NbHfAl (Imma)

This crystal was derived from NbVAl (Imma) by replacing V by W, then replacing W by Hf.

How was it computed?
r2SCAN: meta-GGA DFT (our DFT code), gave the structure
HSE06: hybrid DFT (our DFT code), relaxed for itself
PBEsol: plane-wave DFT (our DFT code), relaxed for itself
PET-OMat-S: machine-learned potential, relaxed for itself

Computing times, on virtual CPUs of a shared AMD EPYC server
Method | k-points | One run
r2SCAN (our DFT code) | 10×10×10 | 1.8 min on 1 CPU
PBEsol (our DFT code) | 10×10×10 | 1.8 min on 1 CPU
OFR2 (VASP) | 10×10×10 | not given
r2SCAN+SOC (our DFT code) | 10×10×10 | 1.7 min on 4 CPUs
HSEsol (our DFT code) | 8×8×8 | 61 s on 8 CPUs
HSE06 (our DFT code) | 8×8×8 | 1.8 min on 8 CPUs
PET-OMat-S | n/a | under 1 s on 1 CPU
PBEsol+DMFT (w2dynamics) | 8×8×8 | not given
One run is the wall time to compute the 6-atom cell from scratch, at fixed geometry with those k-points, plus any analysis of its bands, orbitals and charges, which differs between methods. DMFT's k-points and times are for primitive cells, which can have fewer atoms, and one run covers its bands and all the iterations of its loop.

A machine-learned potential finds that this structure, once disturbed, distorts and gains at least 172 meV per atom. HSE06 tends to make a metal's bands too wide and its moments too large, so a GGA is often nearer to measurement. The density of states is a broadened average over interpolated bands, and can be 20% or more from the value at the Fermi level itself.

Where are the atoms?
data_NbHfAl
_symmetry_space_group_name_H-M 'Imma'
_symmetry_Int_Tables_number 74
_cell_length_a 5.343
_cell_length_b 5.421
_cell_length_c 7.829
_cell_angle_alpha 90
_cell_angle_beta 90
_cell_angle_gamma 90
loop_
_atom_site_label
_atom_site_fract_x
_atom_site_fract_y
_atom_site_fract_z
Al1 0.25 0.25 0.75
Hf1 0 0 0.5
Nb1 0 0.25 0.1171

What does the calculation predict?
Property | r2SCAN | HSE06 | PBEsol | PET-OMat-S
Formation energy (eV/atom) | 0.021 | 0.051 | 0.055 | 0.052
Volume per atom (Å³) | 18.90 | 18.95 | 18.48 | 19.42
Bulk modulus (GPa) | n/a | n/a | 131 | 113
Density of states at E_F (states/eV per atom) | 0.88 | 0.74 | 0.92 | n/a
Shear modulus (GPa) | n/a | n/a | 61 | 36
Debye temperature from elasticity (K) | n/a | n/a | 330 | 255
Highest phonon at Γ (cm⁻¹) | 464 | 467 | 465 | 464

It has no band gap in r2SCAN, and the states at the Fermi level are mainly Nb d and Hf d. It has none in HSEsol or HSE06 either. Dynamical mean-field theory (PBEsol+DMFT in w2dynamics; U = 3 eV and J = 0.48 eV on Nb d) describes the paramagnet at 600 K. Such results depend on U and J. The paramagnet is a Fermi liquid. It has a mass enhancement of 1.1 and no large unscreened d moment.

What is known of its stability?
At 0 K, r2SCAN finds it unstable, with imaginary vibration at the zone centre (down to 67i cm⁻¹). In r2SCAN it is unstable against its elements.